Relaxed structures: Pb7S3Se3Te

In Pb7S3Se3Te, one Pb atom in 14 (site 2 of 7) was replaced by Ga or Bi. All runs used one cell of 28 atoms, in which the atoms and the lattice relaxed.

Pb7S3Se3Te (P1), relaxed in r2SCAN (our DFT code):
28
Lattice="0.0011 -8.6886 0.001 -9.4606 -2.1709 0.0015 -5.4763 2.174 -9.8563" pbc="T T T"
Pb -5.373 -6.515 -9.647
Pb -5.373 -2.171 -9.648
Se -8.491 -6.514 -9.186
Se -8.491 -2.17 -9.186
Pb -11.496 -6.513 -8.535
Pb -11.496 -2.169 -8.536
S -4.958 -4.343 -7.619
S -4.959 0.001 -7.619
Pb -7.914 -4.342 -7.06
Pb -7.915 0.002 -7.06
Se -10.952 -8.686 -6.449
Se -10.952 -4.342 -6.449
Pb -4.479 -6.515 -5.606
Pb -4.479 -2.171 -5.607
Se -7.464 -6.515 -4.905
Se -7.465 -2.171 -4.905
Pb -10.547 -6.514 -4.336
Pb -10.547 -2.17 -4.336
S -3.948 -4.343 -3.546
S -3.948 0.001 -3.547
Pb -6.847 -8.687 -2.799
Pb -6.848 -4.343 -2.799
Te -9.95 -8.687 -2.059
Te -9.951 -4.343 -2.06
Pb -3.611 -6.515 -1.447
Pb -3.612 -2.171 -1.447
S -6.525 -6.516 -0.708
S -6.526 -2.172 -0.709

Pb7S3Se3Te (P1), relaxed in LDA (CP2K):
28
Lattice="0.0023 -8.4516 0.0017 -9.1939 -2.1105 0.008 -5.3158 2.1162 -9.5778" pbc="T T T"
Pb -5.221 -6.335 -9.364
Pb -5.222 -2.109 -9.365
Se -8.244 -6.337 -8.927
Se -8.246 -2.112 -8.928
Pb -11.174 -6.331 -8.296
Pb -11.175 -2.105 -8.296
S -4.811 -4.226 -7.392
S -4.813 0 -7.393
Pb -7.684 -4.219 -6.858
Pb -7.685 0.007 -6.859
Se -10.639 -8.45 -6.269
Se -10.64 -4.224 -6.27
Pb -4.338 -6.333 -5.44
Pb -4.339 -2.107 -5.44
Se -7.256 -6.339 -4.759
Se -7.257 -2.113 -4.76
Pb -10.233 -6.333 -4.213
Pb -10.235 -2.108 -4.214
S -3.826 -4.227 -3.445
S -3.827 -0.002 -3.445
Pb -6.645 -8.446 -2.715
Pb -6.646 -4.22 -2.715
Te -9.668 -8.451 -1.992
Te -9.669 -4.226 -1.993
Pb -3.513 -6.332 -1.408
Pb -3.514 -2.107 -1.409
S -6.351 -6.341 -0.687
S -6.352 -2.115 -0.688

Ga substituting for Pb (site 2 of 7) in Pb7S3Se3Te (P1), 1 in 14, relaxed in r2SCAN (our DFT code) (doubtful: the cells may differ in a second way, such as a distortion that only some of them made, so their differences needn't come from the stated change):
28
Lattice="0.0209 -8.6756 -0.0007 -9.3498 -2.1464 0.0398 -5.3795 2.181 -9.96" pbc="T T T"
Pb -5.272 -6.491 -9.768
Pb -5.353 -2.203 -9.734
Se -8.38 -6.438 -9.334
Se -8.263 -2.242 -9.293
Pb -11.338 -6.49 -8.567
Pb -11.39 -2.13 -8.564
S -4.915 0.029 -7.902
S -4.935 -4.424 -7.771
Pb -7.781 -4.307 -6.967
Pb -7.776 0.03 -6.967
Se -10.785 -8.662 -6.622
Se -10.85 -4.307 -6.551
Pb -4.442 -2.139 -5.656
Pb -4.399 -6.419 -5.616
Se -7.325 -6.52 -4.955
Se -7.456 -2.115 -4.949
Pb -10.457 -6.477 -4.327
Pb -10.467 -2.174 -4.303
S -3.911 -4.209 -3.804
S -4.062 -0.158 -3.644
Pb -6.664 -8.603 -2.719
Pb -6.593 -4.312 -2.744
Te -9.786 -4.359 -2.125
Te -10.347 -8.655 -2.048
Pb -3.554 -2.087 -1.532
S -5.666 -6.465 -0.967
S -6.425 -2.148 -0.761
Ga -3.344 -6.508 -0.705

Ga substituting for Pb (site 2 of 7) in Pb7S3Se3Te (P1), 1 in 14, relaxed in PBEsol (our DFT code) (doubtful: the cells may differ in a second way, such as a distortion that only some of them made, so their differences needn't come from the stated change):
28
Lattice="0.0072 -8.5604 0.0053 -9.2213 -2.1322 0.0414 -5.2994 2.1506 -9.7881" pbc="T T T"
Pb -5.213 -6.404 -9.586
Pb -5.229 -2.174 -9.559
Se -8.262 -6.364 -9.157
Se -8.168 -2.177 -9.156
Pb -11.206 -6.418 -8.44
Pb -11.215 -2.115 -8.447
S -4.834 0.034 -7.688
S -4.853 -4.318 -7.621
Pb -7.671 -4.268 -6.888
Pb -7.664 0.021 -6.894
Se -10.642 -8.555 -6.463
Se -10.688 -4.253 -6.434
Pb -4.324 -6.413 -5.491
Pb -4.376 -2.129 -5.55
Se -7.249 -6.423 -4.859
Se -7.342 -2.094 -4.851
Pb -10.292 -6.399 -4.276
Pb -10.335 -2.16 -4.244
S -3.838 -4.178 -3.657
S -3.988 -0.086 -3.577
Pb -6.654 -8.531 -2.677
Pb -6.533 -4.277 -2.736
Te -9.651 -4.297 -2.056
Te -10.125 -8.54 -1.994
Pb -3.513 -2.115 -1.516
S -5.704 -6.399 -0.896
Ga -3.343 -6.429 -0.757
S -6.351 -2.123 -0.736

Ga substituting for Pb (site 2 of 7) in Pb7S3Se3Te (P1), 1 in 14, relaxed in HSE06 (our DFT code) (doubtful: the cells may differ in a second way, such as a distortion that only some of them made, so their differences needn't come from the stated change):
28
Lattice="0.0237 -8.6648 -0.0009 -9.3566 -2.1406 0.0177 -5.408 2.1798 -9.9532" pbc="T T T"
Pb -5.293 -6.481 -9.772
Pb -5.395 -2.184 -9.739
Se -8.405 -6.437 -9.328
Se -8.288 -2.247 -9.273
Pb -11.354 -6.476 -8.575
Pb -11.418 -2.125 -8.581
S -4.94 0.034 -7.913
S -4.961 -4.426 -7.767
Pb -7.799 -4.299 -6.968
Pb -7.796 0.033 -6.965
Se -10.802 -8.652 -6.627
Se -10.87 -4.301 -6.551
Pb -4.425 -6.377 -5.651
Pb -4.454 -2.129 -5.654
Se -7.339 -6.516 -4.954
Se -7.474 -2.117 -4.944
Pb -10.48 -6.465 -4.351
Pb -10.488 -2.163 -4.315
S -3.926 -4.193 -3.828
S -4.077 -0.175 -3.639
Pb -6.606 -4.293 -2.758
Pb -6.66 -8.589 -2.734
Te -10.373 -8.639 -2.06
Te -9.799 -4.355 -2.148
Pb -3.558 -2.081 -1.55
S -5.661 -6.462 -0.97
S -6.427 -2.15 -0.768
Ga -3.344 -6.506 -0.698

Ga substituting for Pb (site 2 of 7) in Pb7S3Se3Te (P1), 1 in 14, relaxed in LDA (CP2K) (doubtful: the cells may differ in a second way, such as a distortion that only some of them made, so their differences needn't come from the stated change):
28
Lattice="0.0165 -8.4246 0.0042 -9.0825 -2.0884 0.0426 -5.2211 2.1211 -9.6176" pbc="T T T"
Pb -5.131 -6.299 -9.385
Pb -5.133 -2.13 -9.366
Se -8.137 -6.243 -9.034
Se -8.058 -2.139 -9.033
Pb -11.022 -6.31 -8.27
Pb -11.035 -2.074 -8.275
S -4.766 -4.223 -7.487
S -4.754 0.034 -7.53
Pb -7.564 -4.191 -6.791
Pb -7.563 0.017 -6.802
Se -10.476 -8.406 -6.345
Se -10.517 -4.174 -6.327
Pb -4.255 -6.317 -5.37
Pb -4.289 -2.095 -5.402
Se -7.138 -6.311 -4.8
Se -7.207 -2.057 -4.802
Pb -10.118 -6.287 -4.175
Pb -10.154 -2.11 -4.151
S -3.765 -4.146 -3.555
S -3.888 -0.039 -3.491
Pb -6.455 -4.209 -2.68
Pb -6.569 -8.395 -2.629
Te -9.836 -8.392 -1.979
Te -9.506 -4.207 -2.02
Pb -3.455 -2.078 -1.426
S -5.753 -6.297 -0.869
Ga -3.344 -6.328 -0.925
S -6.263 -2.083 -0.735

Bi substituting for Pb (site 2 of 7) in Pb7S3Se3Te (P1), 1 in 14, relaxed in r2SCAN (our DFT code):
28
Lattice="-0.049 -8.7408 0.0167 -9.4383 -2.2386 0.0667 -5.3798 2.1733 -9.7965" pbc="T T T"
Pb -5.322 -2.193 -9.563
Pb -14.743 -8.826 -9.517
Se -8.486 -6.542 -9.163
Se -8.404 -2.253 -9.159
Pb -11.429 -6.607 -8.437
Pb -11.404 -2.222 -8.432
S -4.938 -4.329 -7.505
S -4.885 -0.072 -7.526
Pb -7.852 -4.403 -6.974
Pb -7.822 -0.025 -6.962
Se -10.926 -8.784 -6.363
Se -10.926 -4.426 -6.348
Pb -4.432 -2.224 -5.616
Pb -4.457 -6.562 -5.529
Se -7.458 -2.197 -4.881
Se -7.465 -6.607 -4.846
Pb -10.501 -6.606 -4.259
Pb -10.452 -2.237 -4.276
S -3.931 -4.507 -3.415
S -3.941 0.124 -3.393
Pb -6.83 -8.763 -2.74
Pb -6.816 -4.399 -2.732
Te -9.935 -4.417 -1.973
Te -10 -8.804 -1.948
Bi -3.618 -6.582 -1.422
Pb -3.603 -2.204 -1.402
S -6.428 -6.58 -0.731
S -6.541 -2.235 -0.661

Bi substituting for Pb (site 2 of 7) in Pb7S3Se3Te (P1), 1 in 14, relaxed in PBEsol (our DFT code):
28
Lattice="-0.0479 -8.6248 0.0177 -9.3146 -2.2084 0.0652 -5.3105 2.146 -9.6762" pbc="T T T"
Pb -5.26 -6.494 -9.433
Pb -5.239 -2.162 -9.437
Se -8.29 -2.227 -9.054
Se -8.353 -6.454 -9.046
Pb -11.31 -6.519 -8.332
Pb -11.275 -2.192 -8.335
S -4.851 -4.29 -7.421
S -4.811 -0.05 -7.434
Pb -7.76 -4.349 -6.887
Pb -7.73 -0.02 -6.887
Se -10.773 -8.669 -6.289
Se -10.769 -4.36 -6.283
Pb -4.395 -6.477 -5.465
Pb -4.371 -2.187 -5.503
Se -7.364 -6.518 -4.787
Se -7.347 -2.169 -4.811
Pb -10.365 -6.513 -4.203
Pb -10.333 -2.208 -4.218
S -3.87 -4.413 -3.387
S -3.872 0.081 -3.381
Pb -6.746 -8.66 -2.7
Pb -6.738 -4.335 -2.703
Te -9.859 -8.682 -1.927
Te -9.801 -4.359 -1.947
Bi -3.574 -6.486 -1.394
Pb -3.576 -2.177 -1.4
S -6.36 -6.496 -0.709
S -6.452 -2.196 -0.667

Bi substituting for Pb (site 2 of 7) in Pb7S3Se3Te (P1), 1 in 14, relaxed in HSE06 (our DFT code):
28
Lattice="-0.0236 -8.6896 0.0023 -9.4462 -2.198 0.0255 -5.4334 2.1602 -9.822" pbc="T T T"
Pb -14.779 -8.738 -9.611
Pb -5.369 -2.18 -9.605
Se -8.515 -6.496 -9.216
Se -8.443 -2.232 -9.203
Pb -11.445 -6.544 -8.501
Pb -11.435 -2.191 -8.492
S -4.924 -0.079 -7.56
S -4.969 -4.297 -7.537
Pb -7.881 -4.36 -7.021
Pb -7.863 -0.021 -7.003
Se -10.942 -8.712 -6.418
Se -10.955 -4.382 -6.392
Pb -4.469 -2.19 -5.675
Pb -4.463 -6.516 -5.556
Se -7.48 -6.554 -4.885
Se -7.486 -2.174 -4.914
Pb -10.497 -6.546 -4.314
Pb -10.476 -2.199 -4.326
S -3.945 -4.51 -3.422
S -3.964 0.145 -3.396
Pb -6.835 -8.694 -2.781
Pb -6.829 -4.366 -2.76
Te -10.001 -8.728 -2.003
Te -9.952 -4.363 -2.019
Bi -3.61 -6.53 -1.474
Pb -3.604 -2.174 -1.411
S -6.41 -6.528 -0.767
S -6.548 -2.205 -0.678

Bi substituting for Pb (site 2 of 7) in Pb7S3Se3Te (P1), 1 in 14, relaxed in LDA (CP2K):
28
Lattice="-0.0432 -8.4979 0.0181 -9.1791 -2.1716 0.0666 -5.2326 2.1176 -9.5415" pbc="T T T"
Pb -5.175 -6.397 -9.305
Pb -5.157 -2.126 -9.307
Se -8.233 -6.373 -8.899
Se -8.182 -2.176 -8.91
Pb -11.138 -6.419 -8.21
Pb -11.109 -2.151 -8.213
S -4.786 -4.232 -7.323
S -4.753 -0.034 -7.337
Pb -7.634 -4.279 -6.782
Pb -7.604 -0.015 -6.769
Se -10.619 -8.539 -6.199
Se -10.616 -4.29 -6.197
Pb -4.321 -6.376 -5.394
Pb -4.298 -2.154 -5.424
Se -7.254 -6.416 -4.716
Se -7.24 -2.141 -4.735
Pb -10.174 -2.174 -4.163
Pb -10.208 -6.408 -4.148
S -3.816 -4.31 -3.371
S -3.818 0.05 -3.363
Pb -6.625 -8.528 -2.661
Pb -6.632 -4.268 -2.657
Te -9.699 -8.547 -1.911
Te -9.66 -4.293 -1.923
Bi -3.503 -6.386 -1.358
Pb -3.513 -2.141 -1.38
S -6.312 -6.405 -0.683
S -6.364 -2.161 -0.657
